Relaxed structures: Ga5Al3P6As2

In Ga5Al3P6As2, every P atom was replaced by N or Sb. Each began in the structure of Ga5Al3P6As2, and the atoms and the lattice relaxed within its symmetry.

Ga5Al3P6As2 (Cm), relaxed in PBEsol (Quantum ESPRESSO):
{"group": "Cm", "cell": {"a": 12.896, "b": 3.89, "c": 13.483, "beta": 100.03}, "sites": [["Al", "2a", 0.0007, 0.5, 0.753], ["Al", "2a", 0.0059, 0, 0.506], ["Al", "2a", 0.2529, 0, 0.3699], ["As", "2a", 0.0612, 0, 0.3413], ["As", "2a", 0.3145, 0.5, 0.4713], ["Ga", "2a", 0.247, 0.5, 0.1215], ["Ga", "2a", 0.2497, 0, 0.8766], ["Ga", "2a", 0.2506, 0.5, 0.632], ["Ga", "2a", 0.4952, 0, 0.2424], ["Ga", "2a", 0.4983, 0.5, 0.9985], ["P", "2a", 0.0605, 0.5, 0.0899], ["P", "2a", 0.0629, 0, 0.8448], ["P", "2a", 0.0652, 0.5, 0.5989], ["P", "2a", 0.3098, 0, 0.2128], ["P", "2a", 0.3117, 0.5, 0.9681], ["P", "2a", 0.3139, 0, 0.7229]]}

Ga5Al3N6As2 (Cm), relaxed in PBEsol (Quantum ESPRESSO):
{"group": "Cm", "cell": {"a": 11.025, "b": 3.331, "c": 11.861, "beta": 100.48}, "sites": [["Al", "2a", 0.003, 0.5, 0.7663], ["Al", "2a", 0.0375, 0, 0.549], ["Al", "2a", 0.2699, 0, 0.3363], ["As", "2a", 0.0581, 0, 0.3431], ["As", "2a", 0.3224, 0.5, 0.4805], ["Ga", "2a", 0.2324, 0.5, 0.1036], ["Ga", "2a", 0.2441, 0, 0.8799], ["Ga", "2a", 0.2586, 0.5, 0.6632], ["Ga", "2a", 0.4779, 0, 0.2084], ["Ga", "2a", 0.4876, 0.5, 0.9857], ["N", "2a", 0.0488, 0.5, 0.069], ["N", "2a", 0.0583, 0, 0.8433], ["N", "2a", 0.0771, 0.5, 0.6311], ["N", "2a", 0.2966, 0, 0.1846], ["N", "2a", 0.3031, 0.5, 0.9626], ["N", "2a", 0.3245, 0, 0.7435]]}

Ga5Al3Sb6As2 (Cm), relaxed in PBEsol (Quantum ESPRESSO):
{"group": "Cm", "cell": {"a": 14.068, "b": 4.259, "c": 14.703, "beta": 100.2}, "sites": [["Al", "2a", 0.0004, 0.5, 0.7459], ["Al", "2a", 0.2428, 0, 0.3837], ["Al", "2a", 0.4876, 0.5, 0.4879], ["As", "2a", 0.063, 0, 0.3477], ["As", "2a", 0.3068, 0.5, 0.4633], ["Ga", "2a", 0.0041, 0, 0.0048], ["Ga", "2a", 0.0082, 0.5, 0.2623], ["Ga", "2a", 0.249, 0.5, 0.6127], ["Ga", "2a", 0.2519, 0, 0.8727], ["Ga", "2a", 0.2567, 0.5, 0.13], ["Sb", "2a", 0.0576, 0.5, 0.5837], ["Sb", "2a", 0.0629, 0, 0.8445], ["Sb", "2a", 0.0671, 0.5, 0.1014], ["Sb", "2a", 0.3097, 0, 0.7114], ["Sb", "2a", 0.3151, 0.5, 0.9695], ["Sb", "2a", 0.317, 0, 0.2284]]}
